Relaxed structures: BeCdSe2

Films of BeCdSe2 with (100) faces were cut to different thicknesses. Each has the bulk's composition, and bare surfaces. Indices refer to the conventional cell of the ordered crystal (Pna21). The in-plane lattice was held at the bulk's, and all atoms relaxed.

BeCdSe2 (Pna21), relaxed in PBEsol:
{"group": "Pna2_1", "cell": {"a": 6.736, "b": 7.958, "c": 6.475}, "sites": [["Be", "4a", 0.0722, 0.6259, 0.0017], ["Cd", "4a", 0.0889, 0.1227, 0.9999], ["Se", "4a", 0.0537, 0.5984, 0.6576], ["Se", "4a", 0.1091, 0.1517, 0.5963]]}

The (100) surface of BeCdSe2 (Pna21), 6.7 Å film, relaxed in HSE06:
16
Lattice="8.0238 0 0 0 6.5163 0 0 0 17.8367" pbc="T T F"
Se 1.229 5.948 6.362
Se 4.791 5.432 6.677
Cd 1.058 3.52 7.081
Be 4.95 3.436 7.344
Se 3.223 2.168 7.577
Be 3.006 6.367 7.62
Cd 7.019 6.365 7.664
Se 6.819 2.533 8.004
Se 2.807 5.791 9.832
Cd 3.007 3.107 10.173
Be 7.018 3.109 10.216
Se 7.235 5.426 10.26
Be 0.938 0.178 10.493
Cd 5.07 0.262 10.756
Se 0.78 2.174 11.16
Se 5.241 2.69 11.474

The (100) surface of BeCdSe2 (Pna21), 6.7 Å film, relaxed in PBEsol:
16
Lattice="7.9588 0 0 0 6.4745 0 0 0 17.8367" pbc="T T F"
Se 1.211 5.916 6.372
Se 4.763 5.411 6.674
Cd 1.043 3.519 7.146
Be 4.911 3.426 7.365
Se 3.193 2.145 7.564
Be 2.981 6.321 7.635
Cd 6.969 6.305 7.711
Se 6.765 2.498 8.018
Se 2.785 5.735 9.819
Cd 2.989 3.068 10.126
Be 6.961 3.083 10.202
Se 7.172 5.382 10.273
Be 0.932 0.188 10.471
Cd 5.022 0.282 10.69
Se 0.784 2.174 11.163
Se 5.19 2.679 11.465

The (100) surface of BeCdSe2 (Pna21), 6.7 Å film, relaxed in r2SCAN:
16
Lattice="8.0328 0 0 0 6.5236 0 0 0 17.8367" pbc="T T F"
Se 1.223 5.953 6.362
Se 4.804 5.442 6.677
Cd 1.055 3.531 7.111
Be 4.958 3.443 7.338
Se 3.228 2.171 7.565
Be 3.008 6.374 7.614
Cd 7.03 6.366 7.679
Se 6.824 2.53 8.004
Se 2.807 5.791 9.832
Cd 3.014 3.104 10.157
Be 7.024 3.112 10.223
Se 7.245 5.433 10.272
Be 0.942 0.181 10.499
Cd 5.072 0.269 10.726
Se 0.787 2.18 11.159
Se 5.24 2.691 11.475

The (100) surface of BeCdSe2 (Pna21), 10.1 Å film, relaxed in HSE06:
24
Lattice="8.0238 0 0 0 6.5163 0 0 0 21.2046" pbc="T T F"
Se 1.201 5.991 6.353
Se 4.76 5.471 6.67
Cd 1.022 3.563 7.051
Be 4.925 3.475 7.313
Se 3.196 2.194 7.529
Be 2.972 6.385 7.631
Cd 6.991 6.398 7.676
Se 6.787 2.563 7.99
Se 2.793 5.82 9.839
Cd 3.024 3.171 10.046
Be 7.023 3.188 10.166
Se 7.233 5.435 10.193
Se 0.791 2.177 11.012
Be 1.001 6.446 11.039
Cd 5 6.429 11.158
Se 5.231 2.562 11.366
Se 1.237 5.821 13.215
Cd 1.033 3.14 13.529
Be 5.052 3.127 13.573
Se 4.828 5.452 13.676
Be 3.099 0.217 13.892
Cd 7.002 0.305 14.154
Se 3.264 2.212 14.534
Se 6.823 2.733 14.851

The (100) surface of BeCdSe2 (Pna21), 10.1 Å film, relaxed in PBEsol:
24
Lattice="7.9588 0 0 0 6.4745 0 0 0 21.2046" pbc="T T F"
Se 1.187 5.96 6.375
Se 4.723 5.45 6.672
Cd 1.005 3.565 7.136
Be 4.882 3.466 7.348
Se 3.163 2.174 7.538
Be 2.949 6.347 7.659
Cd 6.933 6.343 7.707
Se 6.729 2.528 8.013
Se 2.777 5.775 9.845
Cd 3.004 3.147 10.032
Be 6.963 3.16 10.166
Se 7.166 5.395 10.197
Se 0.792 2.158 11.007
Be 0.995 6.397 11.039
Cd 4.955 6.384 11.172
Se 5.182 2.538 11.36
Se 1.23 5.765 13.191
Cd 1.026 3.106 13.497
Be 5.01 3.11 13.546
Se 4.796 5.412 13.666
Be 3.077 0.229 13.856
Cd 6.954 0.328 14.069
Se 3.236 2.213 14.533
Se 6.771 2.723 14.829

The (100) surface of BeCdSe2 (Pna21), 10.1 Å film, relaxed in r2SCAN:
24
Lattice="8.0328 0 0 0 6.5236 0 0 0 21.2046" pbc="T T F"
Se 1.198 5.997 6.354
Se 4.773 5.481 6.665
Cd 1.022 3.575 7.082
Be 4.933 3.483 7.306
Se 3.202 2.2 7.525
Be 2.978 6.395 7.623
Cd 7.001 6.402 7.686
Se 6.791 2.56 7.984
Se 2.798 5.822 9.837
Cd 3.031 3.172 10.046
Be 7.027 3.188 10.164
Se 7.239 5.438 10.2
Se 0.794 2.177 11.004
Be 1.005 6.45 11.041
Cd 5.002 6.434 11.159
Se 5.234 2.56 11.368
Se 1.242 5.822 13.22
Cd 1.032 3.14 13.519
Be 5.055 3.133 13.582
Se 4.831 5.462 13.679
Be 3.1 0.222 13.899
Cd 7.011 0.313 14.123
Se 3.26 2.219 14.539
Se 6.835 2.735 14.85

The (100) surface of BeCdSe2 (Pna21), 13.5 Å film, relaxed in HSE06:
32
Lattice="8.0238 0 0 0 6.5163 0 0 0 24.5724" pbc="T T F"
Se 1.212 6.011 6.342
Se 4.772 5.491 6.662
Cd 1.034 3.582 7.036
Be 4.935 3.494 7.295
Se 3.208 2.212 7.514
Be 2.981 6.401 7.625
Cd 7.005 6.41 7.673
Se 6.796 2.58 7.97
Se 2.813 5.843 9.833
Cd 3.047 3.201 10.024
Be 7.036 3.213 10.139
Se 7.253 5.45 10.187
Se 0.806 2.179 10.965
Be 1.022 6.445 11.05
Cd 5.019 6.452 11.169
Se 5.251 2.576 11.35
Se 1.239 5.834 13.222
Cd 1.008 3.193 13.404
Be 5.034 3.187 13.522
Se 4.818 5.437 13.607
Se 3.241 2.192 14.385
Be 3.024 6.471 14.434
Cd 7.059 6.459 14.549
Se 6.825 2.584 14.739
Se 2.784 5.838 16.602
Be 6.993 3.142 16.948
Cd 2.993 3.152 16.899
Se 7.22 5.47 17.058
Be 0.923 0.236 17.277
Cd 5.046 0.324 17.537
Se 0.76 2.233 17.911
Se 5.224 2.753 18.23

The (100) surface of BeCdSe2 (Pna21), 13.5 Å film, relaxed in PBEsol:
32
Lattice="7.9588 0 0 0 6.4745 0 0 0 24.5724" pbc="T T F"
Se 1.201 5.982 6.373
Se 4.735 5.472 6.68
Cd 1.019 3.587 7.133
Be 4.893 3.486 7.346
Se 3.174 2.193 7.54
Be 2.956 6.364 7.667
Cd 6.95 6.358 7.713
Se 6.74 2.545 8.004
Se 2.795 5.799 9.854
Cd 3.026 3.178 10.027
Be 6.978 3.184 10.151
Se 7.193 5.411 10.201
Se 0.807 2.162 10.977
Be 1.016 6.4 11.065
Cd 4.982 6.409 11.177
Se 5.205 2.551 11.353
Se 1.225 5.788 13.219
Cd 1.002 3.171 13.395
Be 4.995 3.163 13.507
Se 4.786 5.399 13.596
Se 3.214 2.173 14.372
Be 2.999 6.422 14.422
Cd 7.005 6.415 14.546
Se 6.774 2.562 14.718
Se 2.761 5.782 16.569
Cd 2.971 3.12 16.859
Be 6.936 3.126 16.906
Se 7.154 5.431 17.032
Be 0.914 0.248 17.227
Cd 4.998 0.35 17.439
Se 0.756 2.235 17.892
Se 5.181 2.744 18.2

The (100) surface of BeCdSe2 (Pna21), 13.5 Å film, relaxed in r2SCAN:
32
Lattice="8.0328 0 0 0 6.5236 0 0 0 24.5724" pbc="T T F"
Se 1.209 6.018 6.342
Se 4.784 5.502 6.658
Cd 1.034 3.595 7.065
Be 4.943 3.503 7.29
Se 3.213 2.219 7.513
Be 2.986 6.411 7.618
Cd 7.015 6.415 7.681
Se 6.802 2.577 7.963
Se 2.817 5.846 9.832
Cd 3.051 3.203 10.025
Be 7.042 3.213 10.136
Se 7.258 5.454 10.192
Se 0.808 2.181 10.963
Be 1.024 6.45 11.051
Cd 5.022 6.457 11.167
Se 5.255 2.573 11.347
Se 1.239 5.835 13.225
Cd 1.006 3.195 13.405
Be 5.04 3.189 13.521
Se 4.824 5.443 13.609
Se 3.242 2.193 14.381
Be 3.025 6.475 14.437
Cd 7.067 6.465 14.547
Se 6.833 2.584 14.74
Se 2.785 5.839 16.609
Cd 2.999 3.153 16.892
Be 7.003 3.149 16.955
Se 7.229 5.481 17.06
Be 0.926 0.241 17.283
Cd 5.051 0.334 17.507
Se 0.767 2.24 17.915
Se 5.226 2.756 18.23

The (100) surface of BeCdSe2 (Pna21), 16.8 Å film, relaxed in HSE06:
40
Lattice="8.0238 0 0 0 6.5163 0 0 0 27.9403" pbc="T T F"
Se 1.2 6.023 6.331
Se 4.76 5.503 6.65
Cd 1.023 3.593 7.021
Be 4.923 3.505 7.282
Se 3.196 2.223 7.501
Be 2.969 6.411 7.613
Cd 6.993 6.421 7.664
Se 6.785 2.591 7.954
Se 2.801 5.854 9.822
Cd 3.035 3.213 10.01
Be 7.025 3.224 10.122
Se 7.24 5.461 10.177
Se 0.794 2.189 10.95
Be 1.012 6.453 11.043
Cd 5.006 6.457 11.165
Se 5.242 2.584 11.332
Se 1.219 5.85 13.216
Cd 0.983 3.217 13.38
Be 5.021 3.205 13.496
Se 4.799 5.446 13.602
Se 3.225 2.188 14.338
Be 3.002 6.464 14.444
Cd 7.04 6.475 14.56
Se 6.804 2.592 14.725
Se 2.782 5.842 16.608
Cd 3.018 3.198 16.775
Be 7.012 3.195 16.897
Se 7.23 5.447 16.991
Se 0.784 2.203 17.763
Be 0.999 6.482 17.819
Cd 4.989 6.471 17.93
Se 5.223 2.596 18.119
Se 1.239 5.849 19.986
Cd 1.031 3.162 20.277
Be 5.055 3.153 20.327
Se 4.828 5.481 20.439
Be 3.101 0.247 20.659
Cd 7.001 0.335 20.919
Se 3.264 2.245 21.291
Se 6.824 2.765 21.609

The (100) surface of BeCdSe2 (Pna21), 16.8 Å film, relaxed in PBEsol:
40
Lattice="7.9588 0 0 0 6.4745 0 0 0 27.9403" pbc="T T F"
Se 1.187 5.995 6.373
Se 4.722 5.484 6.681
Cd 1.007 3.599 7.131
Be 4.88 3.498 7.345
Se 3.162 2.205 7.54
Be 2.943 6.375 7.666
Cd 6.938 6.369 7.718
Se 6.728 2.557 8.001
Se 2.781 5.811 9.853
Cd 3.012 3.191 10.026
Be 6.967 3.196 10.147
Se 7.18 5.422 10.205
Se 0.794 2.172 10.976
Be 1.006 6.409 11.071
Cd 4.965 6.414 11.184
Se 5.194 2.559 11.347
Se 1.207 5.806 13.227
Cd 0.979 3.196 13.387
Be 4.98 3.181 13.494
Se 4.762 5.408 13.601
Se 3.197 2.171 14.34
Be 2.979 6.418 14.446
Cd 6.98 6.433 14.554
Se 6.752 2.569 14.713
Se 2.765 5.797 16.593
Cd 2.994 3.177 16.756
Be 6.953 3.172 16.869
Se 7.165 5.409 16.964
Se 0.779 2.185 17.735
Be 0.992 6.434 17.794
Cd 4.947 6.428 17.914
Se 5.178 2.574 18.087
Se 1.231 5.794 19.939
Cd 1.021 3.131 20.223
Be 5.016 3.138 20.274
Se 4.797 5.443 20.4
Be 3.079 0.261 20.595
Cd 6.952 0.362 20.809
Se 3.236 2.247 21.259
Se 6.772 2.758 21.567

The (100) surface of BeCdSe2 (Pna21), 16.8 Å film, relaxed in r2SCAN:
40
Lattice="8.0328 0 0 0 6.5236 0 0 0 27.9403" pbc="T T F"
Se 1.196 6.031 6.33
Se 4.771 5.514 6.646
Cd 1.023 3.607 7.05
Be 4.93 3.515 7.276
Se 3.201 2.23 7.499
Be 2.973 6.422 7.606
Cd 7.003 6.425 7.671
Se 6.79 2.589 7.948
Se 2.804 5.857 9.82
Cd 3.038 3.216 10.01
Be 7.031 3.225 10.119
Se 7.245 5.466 10.182
Se 0.795 2.191 10.949
Be 1.013 6.459 11.045
Cd 5.007 6.462 11.161
Se 5.244 2.582 11.329
Se 1.221 5.852 13.22
Cd 0.984 3.219 13.383
Be 5.025 3.208 13.494
Se 4.806 5.452 13.601
Se 3.226 2.19 14.339
Be 3.007 6.47 14.446
Cd 7.049 6.481 14.557
Se 6.812 2.59 14.721
Se 2.788 5.844 16.612
Cd 3.025 3.201 16.779
Be 7.02 3.197 16.896
Se 7.238 5.453 16.991
Se 0.787 2.204 17.758
Be 1.002 6.487 17.821
Cd 4.995 6.477 17.93
Se 5.229 2.596 18.12
Se 1.243 5.85 19.992
Cd 1.03 3.164 20.269
Be 5.06 3.16 20.334
Se 4.832 5.492 20.441
Be 3.103 0.253 20.664
Cd 7.01 0.345 20.89
Se 3.261 2.253 21.295
Se 6.836 2.769 21.61
